Relaxed structures: ScAl3

In ScAl3, every Al atom was replaced by Ga or In. Each began in the structure of ScAl3, and the atoms and the lattice relaxed within its symmetry.

ScAl3 (Pm-3m), relaxed in vdW-DF-cx (SIESTA):
{"group": "Pm-3m", "cell": {"a": 4.1}, "sites": [["Al", "3c", 0, 0.5, 0.5], ["Sc", "1a", 0, 0, 0]]}

ScGa3 (Pm-3m), relaxed in vdW-DF-cx (SIESTA):
{"group": "Pm-3m", "cell": {"a": 4.086}, "sites": [["Ga", "3c", 0, 0.5, 0.5], ["Sc", "1a", 0, 0, 0]]}

ScIn3 (Pm-3m), relaxed in vdW-DF-cx (SIESTA):
{"group": "Pm-3m", "cell": {"a": 4.48}, "sites": [["In", "3c", 0, 0.5, 0.5], ["Sc", "1a", 0, 0, 0]]}

ScGa3 (Pm-3m), held on the lattice of ScAl3, relaxed in vdW-DF-cx (SIESTA):
{"group": "Pm-3m", "cell": {"a": 4.1}, "sites": [["Ga", "3c", 0, 0.5, 0.5], ["Sc", "1a", 0, 0, 0]]}
